Relaxed structures: YbTl3

Films of YbTl3 with (111) faces were cut to different thicknesses. Each has the bulk's composition, and bare surfaces. The in-plane lattice was held at the bulk's, and all atoms relaxed.

YbTl3 (Pm-3m), relaxed in r2SCAN (VASP):
{"group": "Pm-3m", "cell": {"a": 4.761}, "sites": [["Tl", "3c", 0, 0.5, 0.5], ["Yb", "1a", 0, 0, 0]]}

YbTl3 (Pm-3m), relaxed in PBEsol (VASP):
{"group": "Pm-3m", "cell": {"a": 4.705}, "sites": [["Tl", "3c", 0, 0.5, 0.5], ["Yb", "1a", 0, 0, 0]]}

YbTl3 (Pm-3m), relaxed in r2SCAN+rVV10 (VASP):
{"group": "Pm-3m", "cell": {"a": 4.723}, "sites": [["Tl", "3c", 0, 0.5, 0.5], ["Yb", "1a", 0, 0, 0]]}

The (111) surface of YbTl3 (Pm-3m), 5.4 Å film, relaxed in r2SCAN (VASP):
8
Lattice="6.7338 0 0 -3.3669 5.8317 0 0 0 15.7189" pbc="T T F"
Tl 0 1.862 6.414
Tl -1.755 4.901 6.414
Tl 1.755 4.901 6.414
Yb 3.367 1.944 6.768
Yb 0 3.888 8.951
Tl 1.612 0.931 9.305
Tl 5.122 0.931 9.305
Tl 3.367 3.97 9.305

The (111) surface of YbTl3 (Pm-3m), 5.4 Å film, relaxed in PBEsol (VASP):
8
Lattice="6.6538 0 0 -3.3269 5.7623 0 0 0 15.7189" pbc="T T F"
Tl 0 1.851 6.439
Tl -1.724 4.837 6.439
Tl 1.724 4.837 6.439
Yb 3.327 1.921 6.74
Yb 0 3.842 8.979
Tl 1.603 0.926 9.28
Tl 5.051 0.926 9.28
Tl 3.327 3.911 9.28

The (111) surface of YbTl3 (Pm-3m), 8.2 Å film, relaxed in r2SCAN (VASP):
12
Lattice="6.7338 0 0 -3.3669 5.8317 0 0 0 18.4379" pbc="T T F"
Tl 0 1.924 6.359
Tl -1.7 4.87 6.359
Tl 1.7 4.87 6.359
Yb 3.367 1.944 6.551
Tl 1.683 0.972 9.219
Tl 5.05 0.972 9.219
Yb 0 3.888 9.219
Tl 3.367 3.888 9.219
Yb 0 0 11.887
Tl 3.367 0.02 12.079
Tl 1.7 2.906 12.079
Tl 5.033 2.906 12.079

The (111) surface of YbTl3 (Pm-3m), 8.2 Å film, relaxed in PBEsol (VASP):
12
Lattice="6.6538 0 0 -3.3269 5.7623 0 0 0 18.4379" pbc="T T F"
Tl 0 1.903 6.404
Tl -1.679 4.811 6.404
Tl 1.679 4.811 6.404
Yb 3.327 1.921 6.542
Tl 1.663 0.96 9.219
Tl 4.99 0.96 9.219
Yb 0 3.842 9.219
Tl 3.327 3.842 9.219
Yb 0 0 11.896
Tl 3.327 0.018 12.034
Tl 1.679 2.872 12.034
Tl 4.975 2.872 12.034

The (111) surface of YbTl3 (Pm-3m), 10.9 Å film, relaxed in r2SCAN (VASP):
16
Lattice="6.7338 0 0 -3.3669 5.8317 0 0 0 21.1568" pbc="T T F"
Tl 0 1.917 6.329
Tl -1.707 4.873 6.329
Tl 1.707 4.873 6.329
Yb 3.367 1.944 6.618
Tl 1.656 0.956 9.205
Tl 5.078 0.956 9.205
Yb 0 3.888 9.159
Tl 3.367 3.92 9.205
Yb 0 0 11.997
Tl -1.656 2.932 11.951
Tl 1.656 2.932 11.951
Tl 0 5.8 11.951
Yb 3.367 1.944 14.539
Tl 0 1.971 14.827
Tl -1.66 4.846 14.827
Tl 1.66 4.846 14.827

The (111) surface of YbTl3 (Pm-3m), 10.9 Å film, relaxed in PBEsol (VASP):
16
Lattice="6.6538 0 0 -3.3269 5.7623 0 0 0 21.1568" pbc="T T F"
Tl 0 1.906 6.431
Tl -1.676 4.809 6.431
Tl 1.676 4.809 6.431
Yb 3.327 1.921 6.584
Tl 1.652 0.954 9.21
Tl 5.001 0.954 9.21
Yb 0 3.842 9.231
Tl 3.327 3.854 9.21
Yb 0 0 11.926
Tl -1.652 2.888 11.947
Tl 1.652 2.888 11.947
Tl 0 5.75 11.947
Yb 3.327 1.921 14.573
Tl 0 1.936 14.726
Tl -1.651 4.794 14.726
Tl 1.651 4.794 14.726

The (111) surface of YbTl3 (Pm-3m), 10.9 Å film, relaxed in r2SCAN+rVV10 (VASP):
16
Lattice="6.6794 0 0 -3.3397 5.7846 0 0 0 21.1568" pbc="T T F"
Tl 0 1.904 6.36
Tl -1.69 4.832 6.36
Tl 1.69 4.832 6.36
Yb 3.34 1.928 6.615
Tl 1.647 0.951 9.211
Tl 5.033 0.951 9.211
Yb 0 3.856 9.178
Tl 3.34 3.883 9.211
Tl -1.647 2.906 11.946
Tl 1.647 2.906 11.946
Tl 0 5.758 11.946
Yb 0 0 11.979
Yb 3.34 1.928 14.542
Tl 0 1.952 14.796
Tl -1.649 4.809 14.796
Tl 1.649 4.809 14.796
